Crystal record: In2B2N3P (Amm2)

In2B2N3P was built from Ga2B2N3P (Amm2; itself made from BN by substitution) by replacing Ga by In.

We optimised the atoms and lattice with plane-wave PBEsol in VASP, keeping the symmetry. For comparison we relaxed it with the machine-learned potential PET-OMAD-S.

Computing times, on virtual CPUs of a shared server
Method | k-points | One run
PBEsol (VASP) | 12×8×8 | 3.4 min on 2 CPUs
r2SCAN (VASP) | 12×8×8 | 5.3 min on 4 CPUs
PET-OMAD-S | n/a | under 1 s on 1 CPU
One run is the wall time to compute the 8-atom cell from scratch, at fixed geometry with those k-points, plus any analysis of its bands, orbitals and charges, which differs between methods.

The cell's proportions changed by 59% as it relaxed. A machine-learned potential finds that this structure, once disturbed, distorts and gains at least 406 meV per atom. The density of states is a broadened average over interpolated bands, and can be 20% or more from the value at the Fermi level itself. The formation energy's elemental references include orthorhombic P.

The crystal is orthorhombic (Amm2). Its primitive cell in JSON:
{"lattice_angstrom": [[2.9743, 0.0, 0.0], [0.0, 2.6167, 6.3447], [0.0, -2.6167, 6.3447]], "species": ["B", "B", "N", "N", "N", "P", "In", "In"], "fractional": [[0.0, 0.9885, 0.9885], [0.0, 0.4694, 0.4694], [0.5, 0.0496, 0.0496], [0.0, 0.1691, 0.673], [0.0, 0.673, 0.1691], [0.5, 0.5819, 0.5819], [0.5, 0.0378, 0.5307], [0.5, 0.5307, 0.0378]]}

At 0 K, PET-OMAD-S finds it unstable, with imaginary vibration at the zone centre (down to 372i cm⁻¹). In PBEsol it is unstable against its elements.

Method | Formation energy (eV/atom) | Volume per atom (Å³) | Density of states at E_F (states/eV per atom)
PBEsol | 0.157 | 12.34 | 0.40
PET-OMAD-S | 0.151 | 12.67 | n/a

It has no band gap in PBEsol.